Co2MoRu (Fm-3m)

This crystal was built from Ta2MoRu (Fm-3m) by replacing Ta by Co.

The geometry is from PBEsol (VASP, 500 eV cutoff) under symmetry constraints. Single-point runs followed with SCAN (GPAW). Values from the machine-learned potential PET-OMat-S and LDA (Quantum ESPRESSO) follow a separate relaxation.

Computing times, on virtual CPUs of a shared server
Method | k-points | One run
PBEsol (VASP) | 11×11×11 | not given
LDA (Quantum ESPRESSO) | 11×11×11 | 3 min on 2 CPUs
SCAN (GPAW) | 11×11×11 | not given
PET-OMat-S | n/a | under 1 s on 1 CPU
One run is the wall time to compute the 4-atom cell from scratch, at fixed geometry with those k-points, plus any analysis of its bands, orbitals and charges, which differs between methods.

A machine-learned potential finds that this structure, once disturbed, distorts and gains at least 304 meV per atom. The density of states is a broadened average over interpolated bands, and can be 20% or more from the value at the Fermi level itself. The Fermi velocity is from interpolated bands, which at times puts it 10 to 20% too low. Bulk Co2MoRu was computed with parallel spins. At its relaxed geometry under PBEsol, one antiparallel start ends within 15 meV per magnetic atom, so the true order is left open.

The crystal is cubic (Fm-3m). Its primitive cell in extended XYZ format, in Å:
4
Lattice="0 2.9191 2.9191 2.9191 0 2.9191 2.9191 2.9191 0" pbc="T T T"
Mo 2.919 2.919 2.919
Ru 0 0 0
Co 1.46 1.46 1.46
Co 4.379 4.379 4.379

Formation energy (eV/atom): PBEsol gives 0.281, PET-OMat-S gives 0.262, LDA gives 0.300
Spin moment per atom (μB): PBEsol gives 0.79, SCAN gives 1.16, LDA gives 0.66
Volume per atom (Å³): PBEsol gives 12.44, PET-OMat-S gives 12.94, LDA gives 12.08
Density of states at E_F (states/eV per atom): PBEsol gives 1.95, SCAN gives 0.98, LDA gives 2.02
Highest phonon at Γ (cm⁻¹): PBEsol gives 186, PET-OMat-S gives 155
Mean Fermi velocity (10⁵ m/s): PBEsol gives 2.2, SCAN gives 3.7, LDA gives 2.1

It has no band gap in PBEsol, and the states at the Fermi level are mainly Co d and Ru d.

At 0 K, PBEsol finds it unstable against strain. In PBEsol it is unstable against its elements.